Relaxed structures: LuTlS2

In LuTlS2, one Tl atom in 7 was replaced by Cd or In. All runs used one cell of 28 atoms, in which the atoms and the lattice relaxed.

Cd substituting for Tl in LuTlS2 (R-3m), 1 in 7, spin-polarized, relaxed in r2SCAN (VASP):
{"group": "R-3", "cell": {"a": 10.372, "c": 22.419}, "sites": [["Cd", "3a", 0, 0, 0], ["Lu", "3b", 0, 0, 0.5], ["Lu", "18f", 0.0467, 0.2381, 0.1673], ["S", "6c", 0, 0, 0.2323], ["S", "18f", 0.0465, 0.234, 0.8992], ["S", "18f", 0.0478, 0.2387, 0.4351], ["Tl", "18f", 0.05, 0.2411, 0.6666]]}

Cd substituting for Tl in LuTlS2 (R-3m), 1 in 7, spin-polarized, relaxed in PBEsol (VASP):
{"group": "R-3", "cell": {"a": 10.22, "c": 22.067}, "sites": [["Cd", "3a", 0, 0, 0], ["Lu", "3b", 0, 0, 0.5], ["Lu", "18f", 0.047, 0.8089, 0.168], ["S", "6c", 0, 0, 0.2343], ["S", "18f", 0.0466, 0.8143, 0.9002], ["S", "18f", 0.0468, 0.8085, 0.434], ["Tl", "18f", 0.0503, 0.808, 0.6664]]}

In substituting for Tl in LuTlS2 (R-3m), 1 in 7, relaxed in r2SCAN (VASP):
{"group": "R-3", "cell": {"a": 10.383, "c": 22.54}, "sites": [["In", "3a", 0, 0, 0], ["Lu", "3b", 0, 0, 0.5], ["Lu", "18f", 0.0474, 0.8092, 0.1669], ["S", "6c", 0, 0, 0.2319], ["S", "18f", 0.0471, 0.8106, 0.8984], ["S", "18f", 0.0476, 0.8095, 0.4351], ["Tl", "18f", 0.0485, 0.8093, 0.6666]]}

In substituting for Tl in LuTlS2 (R-3m), 1 in 7, relaxed in PBEsol (VASP):
{"group": "R-3", "cell": {"a": 10.232, "c": 22.182}, "sites": [["In", "3a", 0, 0, 0], ["Lu", "3b", 0, 0, 0.5], ["Lu", "18f", 0.0472, 0.2381, 0.167], ["S", "6c", 0, 0, 0.2331], ["S", "18f", 0.047, 0.2362, 0.8995], ["S", "18f", 0.0476, 0.2382, 0.4339], ["Tl", "18f", 0.0487, 0.2395, 0.6666]]}
